Crystal record: Nb4B2PtSe (P-6m2)

This crystal was modelled from Nb4B2SnS (P-6m2) by replacing S by Se, then replacing Sn by Pt.

We optimised the atoms and lattice with plane-wave r2SCAN in VASP, keeping the symmetry. We then ran RPA@r2SCAN (VASP) on the result. For comparison we relaxed it with PBEsol (GPAW) and the machine-learned potential MACE-MPA-0.

Computing times, on virtual CPUs of a shared AMD EPYC server
Method | k-points | One run
r2SCAN (VASP) | 12×12×3 | not given
r2SCAN (GPAW) | 12×12×3 | 2.4 min on 8 CPUs
PBEsol (GPAW) | 12×12×3 | 2 min on 6 CPUs
LAK (VASP) | 12×12×3 | not given
MS-PBEl (VASP) | 12×12×3 | not given
RPA@r2SCAN (VASP) | n/a | not given
MACE-MPA-0 | n/a | under 1 s on 1 CPU
One run is the wall time to compute the 8-atom cell from scratch, at fixed geometry with those k-points, plus any analysis of its bands, orbitals and charges, which differs between methods. The RPA's time for a cell covers about twenty starts of its program, on the primitive cell and several k-meshes, which count as one run.

The RPA's numerical error is about 5 meV per atom in a crystal with a clear gap and 15 in one without, or at times three times that, so it doesn't resolve smaller differences. The density of states is a broadened average over interpolated bands, and can be 20% or more from the value at the Fermi level itself.

The crystal is hexagonal (P-6m2). Its primitive cell in extended XYZ format, in Å:
8
Lattice="3.3103 0 0 -1.6552 2.8668 0 0 0 12.6397" pbc="T T T"
B 1.655 0.956 3.217
B 1.655 0.956 9.423
Se 0 1.911 6.32
Nb 0 0 4.463
Nb 0 0 8.177
Nb 0 1.911 2.006
Nb 0 1.911 10.634
Pt 0 0 0

Property | r2SCAN | PBEsol | RPA@r2SCAN | MACE-MPA-0
Formation energy (eV/atom) | −0.668 | −0.624 | −0.644 | −0.569
Volume per atom (Å³) | 14.99 | 14.60 | n/a | 15.05
Bulk modulus (GPa) | n/a | n/a | n/a | 138
Density of states at E_F (states/eV per atom) | 0.44 | 0.45 | n/a | n/a

It has no band gap in r2SCAN, and the states at the Fermi level are mainly Nb d.

At 0 K, MACE-MPA-0 finds it unstable, with imaginary vibration in a supercell of 32 atoms (down to 27i cm⁻¹).